Au2GaSe3 (Cc)

This crystal was derived from Au2GaTe3 (Cc) by replacing Te by Se.

We optimised the atoms and lattice with plane-wave PBEsol in VASP, keeping the symmetry. We then ran the hybrid HSE06 (VASP) on the result. For comparison we relaxed it with the machine-learned potential MACE-MPA-0 and r2SCAN (VASP).

Computing times, on virtual CPUs of a shared Intel Xeon server
Method | k-points | One run
PBEsol (VASP) | 6×6×5 | 2.9 min on 4 CPUs
r2SCAN (VASP) | 6×6×5 | 3.9 min on 8 CPUs
HSE06 (VASP) | 6×6×6 | 2.1 h on 16 CPUs
MACE-MPA-0 | n/a | under 1 s on 1 CPU
One run is the wall time to compute the 12-atom cell from scratch, at fixed geometry with those k-points, plus any analysis of its bands, orbitals and charges, which differs between methods. HSE06 (VASP) takes its exact exchange from every second k-point along each axis.

HSE06 tends to make a metal's bands too wide and its moments too large, so a GGA is often nearer to measurement. The density of states is a broadened average over interpolated bands, and can be 20% or more from the value at the Fermi level itself.

{"space_group": "Cc (No. 9)", "abc_angstrom": [7.057, 12.414, 7.044], "angles": [90, 108.75, 90], "sites": [["Ga", "4a", 0.4773, 0.0825, 0.4843], ["Se", "4a", 0.1143, 0.4258, 0.3551], ["Se", "4a", 0.1147, 0.0898, 0.3794], ["Se", "4a", 0.1082, 0.7445, 0.3746], ["Au", "4a", 0.0109, 0.0824, 0.0037], ["Au", "4a", 0.4879, 0.2369, 0.997]]}

At 0 K, MACE-MPA-0 finds no imaginary vibration at the zone centre.

Method | Formation energy (eV/atom) | Volume per atom (Å³) | Bulk modulus (GPa) | Density of states within 0.4 eV of E_F (states/eV per atom)
PBEsol | −0.156 | 24.35 | n/a | 0.40
HSE06 | n/a | n/a | n/a | 0.34
MACE-MPA-0 | −0.209 | 26.05 | 36 | n/a
r2SCAN | −0.223 | 24.92 | n/a | 0.41

It has no band gap in PBEsol, and the states at the Fermi level are mainly Se p and Au d. It has none in HSE06 either.